Relaxed structures: Si5C7

One point defect at a time was put into Si5C7: Si-on-C antisite (site 6 of 7); Si vacancy (site 2 of 5). The perfect cell has 48 atoms. Its lattice was held, and the atoms relaxed.

Si5C7 (Pmm2), relaxed in r2SCAN:
{"group": "Pmm2", "cell": {"a": 2.934, "b": 3.008, "c": 13.325}, "sites": [["C", "1a", 0, 0, 0.3288], ["C", "1b", 0, 0.5, 0.563], ["C", "1b", 0, 0.5, 0.93], ["C", "1c", 0.5, 0, 0.0964], ["C", "1c", 0.5, 0, 0.3956], ["C", "1d", 0.5, 0.5, 0.1622], ["C", "1d", 0.5, 0.5, 0.863], ["Si", "1a", 0, 0, 0.0127], ["Si", "1a", 0, 0, 0.645], ["Si", "1b", 0, 0.5, 0.2461], ["Si", "1c", 0.5, 0, 0.7781], ["Si", "1d", 0.5, 0.5, 0.4791]]}

Si5C7 (Pmm2), relaxed in PBEsol:
{"group": "Pmm2", "cell": {"a": 2.906, "b": 2.995, "c": 13.394}, "sites": [["C", "1a", 0, 0, 0.3293], ["C", "1b", 0, 0.5, 0.5626], ["C", "1b", 0, 0.5, 0.9296], ["C", "1c", 0.5, 0, 0.0977], ["C", "1c", 0.5, 0, 0.394], ["C", "1d", 0.5, 0.5, 0.1611], ["C", "1d", 0.5, 0.5, 0.865], ["Si", "1a", 0, 0, 0.013], ["Si", "1a", 0, 0, 0.6444], ["Si", "1b", 0, 0.5, 0.2459], ["Si", "1c", 0.5, 0, 0.779], ["Si", "1d", 0.5, 0.5, 0.4782]]}

Si5C7 (Pmm2), relaxed in r2SCAN+D3(BJ):
{"group": "Pmm2", "cell": {"a": 2.922, "b": 2.998, "c": 13.296}, "sites": [["C", "1a", 0, 0, 0.3289], ["C", "1b", 0, 0.5, 0.563], ["C", "1b", 0, 0.5, 0.9299], ["C", "1c", 0.5, 0, 0.0965], ["C", "1c", 0.5, 0, 0.3955], ["C", "1d", 0.5, 0.5, 0.1621], ["C", "1d", 0.5, 0.5, 0.8631], ["Si", "1a", 0, 0, 0.0127], ["Si", "1a", 0, 0, 0.645], ["Si", "1b", 0, 0.5, 0.2461], ["Si", "1c", 0.5, 0, 0.7781], ["Si", "1d", 0.5, 0.5, 0.4791]]}

A neutral Si-on-C antisite (site 6 of 7) in Si5C7 (Pmm2), 48-atom cell, relaxed in r2SCAN:
{"group": "Fmm2", "cell": {"a": 6.016, "b": 11.735, "c": 26.65}, "sites": [["C", "4a", 0, 0, 0.1929], ["C", "4a", 0, 0, 0.5462], ["C", "4a", 0, 0, 0.6953], ["C", "8b", 0.25, 0.25, 0.0765], ["C", "8b", 0.25, 0.25, 0.4244], ["C", "8c", 0, 0.1216, 0.1605], ["C", "8c", 0, 0.1239, 0.8423], ["C", "8c", 0, 0.1249, 0.3425], ["C", "8c", 0, 0.1373, 0.6625], ["C", "8c", 0, 0.2448, 0.1953], ["C", "8c", 0, 0.2453, 0.5436], ["C", "8d", 0.2163, 0, 0.582], ["C", "8d", 0.2497, 0, 0.4259], ["C", "16e", 0.2466, 0.127, 0.4584], ["Si", "4a", 0, 0, 0.0508], ["Si", "4a", 0, 0, 0.3844], ["Si", "4a", 0, 0, 0.8846], ["Si", "8b", 0.25, 0.25, 0.2371], ["Si", "8c", 0, 0.1227, 0.5019], ["Si", "8c", 0, 0.1364, 0.9973], ["Si", "8c", 0, 0.2494, 0.8833], ["Si", "8d", 0.2486, 0, 0.2356], ["Si", "16e", 0.2436, 0.1275, 0.6205], ["Si", "16e", 0.2499, 0.1228, 0.3021]]}

A neutral Si-on-C antisite (site 6 of 7) in Si5C7 (Pmm2), 48-atom cell, relaxed in PBEsol:
{"group": "Fmm2", "cell": {"a": 5.99, "b": 11.626, "c": 26.788}, "sites": [["C", "4a", 0, 0, 0.192], ["C", "4a", 0, 0, 0.5467], ["C", "4a", 0, 0, 0.694], ["C", "8b", 0.25, 0.25, 0.0758], ["C", "8b", 0.25, 0.25, 0.4252], ["C", "8c", 0, 0.1221, 0.1606], ["C", "8c", 0, 0.1239, 0.8425], ["C", "8c", 0, 0.1248, 0.3427], ["C", "8c", 0, 0.1355, 0.6628], ["C", "8c", 0, 0.2445, 0.1945], ["C", "8c", 0, 0.2455, 0.5442], ["C", "8d", 0.2143, 0, 0.5816], ["C", "8d", 0.2495, 0, 0.4267], ["C", "16e", 0.2463, 0.1269, 0.4581], ["Si", "4a", 0, 0, 0.0513], ["Si", "4a", 0, 0, 0.3848], ["Si", "4a", 0, 0, 0.8851], ["Si", "8b", 0.25, 0.25, 0.2368], ["Si", "8c", 0, 0.1227, 0.5019], ["Si", "8c", 0, 0.1362, 0.9972], ["Si", "8c", 0, 0.2493, 0.8837], ["Si", "8d", 0.2484, 0, 0.2351], ["Si", "16e", 0.2436, 0.1277, 0.6204], ["Si", "16e", 0.2499, 0.1227, 0.3023]]}

A neutral Si-on-C antisite (site 6 of 7) in Si5C7 (Pmm2), 48-atom cell, relaxed in r2SCAN+D3(BJ):
{"group": "Fmm2", "cell": {"a": 5.996, "b": 11.688, "c": 26.591}, "sites": [["C", "4a", 0, 0, 0.3071], ["C", "4a", 0, 0, 0.8049], ["C", "4a", 0, 0, 0.9538], ["C", "8b", 0.25, 0.25, 0.0755], ["C", "8b", 0.25, 0.25, 0.4235], ["C", "8c", 0, 0.1218, 0.3395], ["C", "8c", 0, 0.1239, 0.6577], ["C", "8c", 0, 0.1249, 0.1574], ["C", "8c", 0, 0.1367, 0.8375], ["C", "8c", 0, 0.2448, 0.3047], ["C", "8c", 0, 0.2453, 0.9563], ["C", "8d", 0.2164, 0, 0.9181], ["C", "8d", 0.2497, 0, 0.074], ["C", "16e", 0.2465, 0.127, 0.0416], ["Si", "4a", 0, 0, 0.1156], ["Si", "4a", 0, 0, 0.4492], ["Si", "4a", 0, 0, 0.6153], ["Si", "8b", 0.25, 0.25, 0.2628], ["Si", "8c", 0, 0.1227, 0.9981], ["Si", "8c", 0, 0.1364, 0.5027], ["Si", "8c", 0, 0.2494, 0.6167], ["Si", "8d", 0.2486, 0, 0.2645], ["Si", "16e", 0.2437, 0.1275, 0.8795], ["Si", "16e", 0.2499, 0.1227, 0.1979]]}

A neutral Si vacancy (site 2 of 5) in Si5C7 (Pmm2), 48-atom cell, relaxed in r2SCAN (doubtful: the result may have an error that comes from the set-up or the analysis):
{"group": "Fmm2", "cell": {"a": 6.016, "b": 11.735, "c": 26.65}, "sites": [["C", "4a", 0, 0, 0.1761], ["C", "4a", 0, 0, 0.3266], ["C", "4a", 0, 0, 0.6775], ["C", "4a", 0, 0, 0.8274], ["C", "8b", 0.25, 0.25, 0.2942], ["C", "8b", 0.25, 0.25, 0.4466], ["C", "8c", 0, 0.1247, 0.21], ["C", "8c", 0, 0.1257, 0.7106], ["C", "8c", 0, 0.2484, 0.8273], ["C", "8c", 0, 0.25, 0.6766], ["C", "8d", 0.2028, 0, 0.4377], ["C", "8d", 0.2497, 0, 0.7939], ["C", "16e", 0.2443, 0.1204, 0.4117], ["C", "16e", 0.2491, 0.1253, 0.5927], ["Si", "4a", 0, 0, 0.4902], ["Si", "8b", 0.25, 0.25, 0.1345], ["Si", "8c", 0, 0.0986, 0.0519], ["Si", "8c", 0, 0.1234, 0.8703], ["Si", "8c", 0, 0.1257, 0.3681], ["Si", "8c", 0, 0.1355, 0.5515], ["Si", "8c", 0, 0.2306, 0.9881], ["Si", "8d", 0.2458, 0, 0.6348], ["Si", "16e", 0.2496, 0.1252, 0.2518]]}

A neutral Si vacancy (site 2 of 5) in Si5C7 (Pmm2), 48-atom cell, relaxed in PBEsol (doubtful: the result may have an error that comes from the set-up or the analysis):
{"group": "Fmm2", "cell": {"a": 5.99, "b": 11.626, "c": 26.788}, "sites": [["C", "4a", 0, 0, 0.1767], ["C", "4a", 0, 0, 0.3262], ["C", "4a", 0, 0, 0.6781], ["C", "4a", 0, 0, 0.827], ["C", "8b", 0.25, 0.25, 0.2946], ["C", "8b", 0.25, 0.25, 0.4456], ["C", "8c", 0, 0.1244, 0.2097], ["C", "8c", 0, 0.1256, 0.7102], ["C", "8c", 0, 0.2485, 0.8264], ["C", "8c", 0, 0.25, 0.1774], ["C", "8d", 0.204, 0, 0.4372], ["C", "8d", 0.2495, 0, 0.7947], ["C", "16e", 0.2446, 0.1216, 0.4121], ["C", "16e", 0.2493, 0.1256, 0.5927], ["Si", "4a", 0, 0, 0.4898], ["Si", "8b", 0.25, 0.25, 0.1349], ["Si", "8c", 0, 0.0991, 0.0518], ["Si", "8c", 0, 0.124, 0.8702], ["Si", "8c", 0, 0.1259, 0.3681], ["Si", "8c", 0, 0.1362, 0.5517], ["Si", "8c", 0, 0.2304, 0.9876], ["Si", "8d", 0.246, 0, 0.6349], ["Si", "16e", 0.2496, 0.125, 0.2519]]}

A neutral Si vacancy (site 2 of 5) in Si5C7 (Pmm2), 48-atom cell, relaxed in r2SCAN+D3(BJ) (doubtful: the result may have an error that comes from the set-up or the analysis):
{"group": "Fmm2", "cell": {"a": 5.996, "b": 11.688, "c": 26.591}, "sites": [["C", "4a", 0, 0, 0.1727], ["C", "4a", 0, 0, 0.3224], ["C", "4a", 0, 0, 0.6735], ["C", "4a", 0, 0, 0.8239], ["C", "8b", 0.25, 0.25, 0.0535], ["C", "8b", 0.25, 0.25, 0.2058], ["C", "8c", 0, 0.1246, 0.79], ["C", "8c", 0, 0.1257, 0.2895], ["C", "8c", 0, 0.2485, 0.1729], ["C", "8c", 0, 0.25, 0.3234], ["C", "8d", 0.2062, 0, 0.5618], ["C", "8d", 0.2496, 0, 0.206], ["C", "16e", 0.2447, 0.1206, 0.5882], ["C", "16e", 0.2492, 0.1253, 0.4073], ["Si", "4a", 0, 0, 0.5098], ["Si", "8b", 0.25, 0.25, 0.3656], ["Si", "8c", 0, 0.0986, 0.9483], ["Si", "8c", 0, 0.1236, 0.1298], ["Si", "8c", 0, 0.1258, 0.6319], ["Si", "8c", 0, 0.1356, 0.4485], ["Si", "8c", 0, 0.2306, 0.012], ["Si", "8d", 0.2459, 0, 0.3652], ["Si", "16e", 0.2496, 0.1251, 0.7482]]}
